Relaxed structures: TaNbCo6

Biaxial strain was applied to TaNbCo6 in the (110) plane. Positive strain is tensile. The atoms and the rest of the lattice relaxed, so that the only stress is the imposed one.

TaNbCo6 (Fm-3m), relaxed in vdW-DF3-opt2 (Quantum ESPRESSO):
{"group": "Fm-3m", "cell": {"a": 7.201}, "sites": [["Co", "24d", 0, 0.25, 0.25], ["Nb", "4b", 0, 0, 0.5], ["Ta", "4a", 0, 0, 0]]}

TaNbCo6 (Fm-3m), relaxed in vdW-DF-cx (VASP):
{"group": "Fm-3m", "cell": {"a": 7.184}, "sites": [["Co", "24d", 0, 0.25, 0.25], ["Nb", "4b", 0, 0, 0.5], ["Ta", "4a", 0, 0, 0]]}

TaNbCo6 (Fm-3m), relaxed in r2SCAN+rVV10 (our DFT code):
{"group": "Fm-3m", "cell": {"a": 7.182}, "sites": [["Co", "24d", 0, 0.25, 0.25], ["Nb", "4b", 0, 0, 0.5], ["Ta", "4a", 0, 0, 0]]}

TaNbCo6 (Fm-3m), relaxed in HSE06 (our DFT code):
{"group": "Fm-3m", "cell": {"a": 7.168}, "sites": [["Co", "24d", 0, 0.25, 0.25], ["Nb", "4b", 0, 0, 0.5], ["Ta", "4a", 0, 0, 0]]}

TaNbCo6 (Fm-3m), +1% biaxial strain in the (110) plane, relaxed in r2SCAN (our DFT code):
{"group": "Immm", "cell": {"a": 5.062, "b": 5.144, "c": 7.274}, "sites": [["Co", "2b", 0, 0.5, 0.5], ["Co", "2d", 0, 0.5, 0], ["Co", "8k", 0.25, 0.25, 0.25], ["Nb", "2c", 0, 0, 0.5], ["Ta", "2a", 0, 0, 0]]}

TaNbCo6 (Fm-3m), +1% biaxial strain in the (110) plane, relaxed in PBEsol (our DFT code):
{"group": "Immm", "cell": {"a": 5.044, "b": 5.126, "c": 7.249}, "sites": [["Co", "2b", 0, 0.5, 0.5], ["Co", "2d", 0, 0.5, 0], ["Co", "8k", 0.25, 0.25, 0.25], ["Nb", "2c", 0, 0, 0.5], ["Ta", "2a", 0, 0, 0]]}

TaNbCo6 (Fm-3m), +1% biaxial strain in the (110) plane, relaxed in vdW-DF-cx (VASP):
{"group": "Immm", "cell": {"a": 5.048, "b": 5.13, "c": 7.255}, "sites": [["Co", "2b", 0, 0.5, 0.5], ["Co", "2d", 0, 0.5, 0], ["Co", "8k", 0.25, 0.25, 0.25], ["Nb", "2c", 0, 0, 0.5], ["Ta", "2a", 0, 0, 0]]}

TaNbCo6 (Fm-3m), +1% biaxial strain in the (110) plane, relaxed in r2SCAN+rVV10 (our DFT code):
{"group": "Immm", "cell": {"a": 5.048, "b": 5.129, "c": 7.254}, "sites": [["Co", "2b", 0, 0.5, 0.5], ["Co", "2d", 0, 0.5, 0], ["Co", "8k", 0.25, 0.25, 0.25], ["Nb", "2c", 0, 0, 0.5], ["Ta", "2a", 0, 0, 0]]}

TaNbCo6 (Fm-3m), +1% biaxial strain in the (110) plane, relaxed in HSE06 (our DFT code):
{"group": "Immm", "cell": {"a": 5.039, "b": 5.119, "c": 7.239}, "sites": [["Co", "2b", 0, 0.5, 0.5], ["Co", "2d", 0, 0.5, 0], ["Co", "8k", 0.25, 0.25, 0.25], ["Nb", "2c", 0, 0, 0.5], ["Ta", "2a", 0, 0, 0]]}

TaNbCo6 (Fm-3m), +2% biaxial strain in the (110) plane, relaxed in r2SCAN (our DFT code):
{"group": "Immm", "cell": {"a": 5.034, "b": 5.194, "c": 7.346}, "sites": [["Co", "2b", 0, 0.5, 0.5], ["Co", "2d", 0, 0.5, 0], ["Co", "8k", 0.25, 0.25, 0.25], ["Nb", "2c", 0, 0, 0.5], ["Ta", "2a", 0, 0, 0]]}

TaNbCo6 (Fm-3m), +2% biaxial strain in the (110) plane, relaxed in PBEsol (our DFT code):
{"group": "Immm", "cell": {"a": 5.015, "b": 5.176, "c": 7.32}, "sites": [["Co", "2b", 0, 0.5, 0.5], ["Co", "2d", 0, 0.5, 0], ["Co", "8k", 0.25, 0.25, 0.25], ["Nb", "2c", 0, 0, 0.5], ["Ta", "2a", 0, 0, 0]]}

TaNbCo6 (Fm-3m), +2% biaxial strain in the (110) plane, relaxed in vdW-DF-cx (VASP):
{"group": "Immm", "cell": {"a": 5.019, "b": 5.181, "c": 7.327}, "sites": [["Co", "2b", 0, 0.5, 0.5], ["Co", "2d", 0, 0.5, 0], ["Co", "8k", 0.25, 0.25, 0.25], ["Nb", "2c", 0, 0, 0.5], ["Ta", "2a", 0, 0, 0]]}

TaNbCo6 (Fm-3m), +2% biaxial strain in the (110) plane, relaxed in r2SCAN+rVV10 (our DFT code):
{"group": "Immm", "cell": {"a": 5.02, "b": 5.18, "c": 7.326}, "sites": [["Co", "2b", 0, 0.5, 0.5], ["Co", "2d", 0, 0.5, 0], ["Co", "8k", 0.25, 0.25, 0.25], ["Nb", "2c", 0, 0, 0.5], ["Ta", "2a", 0, 0, 0]]}

TaNbCo6 (Fm-3m), +2% biaxial strain in the (110) plane, relaxed in HSE06 (our DFT code):
{"group": "Immm", "cell": {"a": 5.012, "b": 5.17, "c": 7.311}, "sites": [["Co", "2b", 0, 0.5, 0.5], ["Co", "2d", 0, 0.5, 0], ["Co", "8k", 0.25, 0.25, 0.25], ["Nb", "2c", 0, 0, 0.5], ["Ta", "2a", 0, 0, 0]]}

TaNbCo6 (Fm-3m), +3% biaxial strain in the (110) plane, relaxed in r2SCAN (our DFT code):
{"group": "Immm", "cell": {"a": 5.007, "b": 5.245, "c": 7.418}, "sites": [["Co", "2b", 0, 0.5, 0.5], ["Co", "2d", 0, 0.5, 0], ["Co", "8k", 0.25, 0.25, 0.25], ["Nb", "2c", 0, 0, 0.5], ["Ta", "2a", 0, 0, 0]]}

TaNbCo6 (Fm-3m), +3% biaxial strain in the (110) plane, relaxed in PBEsol (our DFT code):
{"group": "Immm", "cell": {"a": 4.988, "b": 5.227, "c": 7.392}, "sites": [["Co", "2b", 0, 0.5, 0.5], ["Co", "2d", 0, 0.5, 0], ["Co", "8k", 0.25, 0.25, 0.25], ["Nb", "2c", 0, 0, 0.5], ["Ta", "2a", 0, 0, 0]]}

TaNbCo6 (Fm-3m), +3% biaxial strain in the (110) plane, relaxed in vdW-DF3-opt2 (Quantum ESPRESSO):
{"group": "Immm", "cell": {"a": 5.005, "b": 5.245, "c": 7.417}, "sites": [["Co", "2b", 0, 0.5, 0.5], ["Co", "2d", 0, 0.5, 0], ["Co", "8k", 0.25, 0.25, 0.25], ["Nb", "2c", 0, 0, 0.5], ["Ta", "2a", 0, 0, 0]]}

TaNbCo6 (Fm-3m), +3% biaxial strain in the (110) plane, relaxed in vdW-DF-cx (VASP):
{"group": "Immm", "cell": {"a": 4.992, "b": 5.232, "c": 7.399}, "sites": [["Co", "2b", 0, 0.5, 0.5], ["Co", "2d", 0, 0.5, 0], ["Co", "8k", 0.25, 0.25, 0.25], ["Nb", "2c", 0, 0, 0.5], ["Ta", "2a", 0, 0, 0]]}

TaNbCo6 (Fm-3m), +3% biaxial strain in the (110) plane, relaxed in r2SCAN+rVV10 (our DFT code):
{"group": "Immm", "cell": {"a": 4.994, "b": 5.231, "c": 7.397}, "sites": [["Co", "2b", 0, 0.5, 0.5], ["Co", "2d", 0, 0.5, 0], ["Co", "8k", 0.25, 0.25, 0.25], ["Nb", "2c", 0, 0, 0.5], ["Ta", "2a", 0, 0, 0]]}

TaNbCo6 (Fm-3m), +3% biaxial strain in the (110) plane, relaxed in HSE06 (our DFT code):
{"group": "Immm", "cell": {"a": 4.987, "b": 5.22, "c": 7.383}, "sites": [["Co", "2b", 0, 0.5, 0.5], ["Co", "2d", 0, 0.5, 0], ["Co", "8k", 0.25, 0.25, 0.25], ["Nb", "2c", 0, 0, 0.5], ["Ta", "2a", 0, 0, 0]]}

TaNbCo6 (Fm-3m), +3% biaxial strain in the (110) plane, other dimensions held, relaxed in r2SCAN (our DFT code):
{"group": "Immm", "cell": {"a": 5.093, "b": 5.245, "c": 7.418}, "sites": [["Co", "2b", 0, 0.5, 0.5], ["Co", "2d", 0, 0.5, 0], ["Co", "8k", 0.25, 0.25, 0.25], ["Nb", "2c", 0, 0, 0.5], ["Ta", "2a", 0, 0, 0]]}

TaNbCo6 (Fm-3m), +3% biaxial strain in the (110) plane, other dimensions held, relaxed in PBEsol (our DFT code):
{"group": "Immm", "cell": {"a": 5.075, "b": 5.227, "c": 7.392}, "sites": [["Co", "2b", 0, 0.5, 0.5], ["Co", "2d", 0, 0.5, 0], ["Co", "8k", 0.25, 0.25, 0.25], ["Nb", "2c", 0, 0, 0.5], ["Ta", "2a", 0, 0, 0]]}

TaNbCo6 (Fm-3m), +3% biaxial strain in the (110) plane, other dimensions held, relaxed in vdW-DF-cx (VASP):
{"group": "Immm", "cell": {"a": 5.08, "b": 5.232, "c": 7.399}, "sites": [["Co", "2b", 0, 0.5, 0.5], ["Co", "2d", 0, 0.5, 0], ["Co", "8k", 0.25, 0.25, 0.25], ["Nb", "2c", 0, 0, 0.5], ["Ta", "2a", 0, 0, 0]]}

TaNbCo6 (Fm-3m), +3% biaxial strain in the (110) plane, other dimensions held, relaxed in r2SCAN+rVV10 (our DFT code):
{"group": "Immm", "cell": {"a": 5.078, "b": 5.231, "c": 7.397}, "sites": [["Co", "2b", 0, 0.5, 0.5], ["Co", "2d", 0, 0.5, 0], ["Co", "8k", 0.25, 0.25, 0.25], ["Nb", "2c", 0, 0, 0.5], ["Ta", "2a", 0, 0, 0]]}

TaNbCo6 (Fm-3m), +3% biaxial strain in the (110) plane, other dimensions held, relaxed in HSE06 (our DFT code):
{"group": "Immm", "cell": {"a": 5.068, "b": 5.22, "c": 7.383}, "sites": [["Co", "2b", 0, 0.5, 0.5], ["Co", "2d", 0, 0.5, 0], ["Co", "8k", 0.25, 0.25, 0.25], ["Nb", "2c", 0, 0, 0.5], ["Ta", "2a", 0, 0, 0]]}
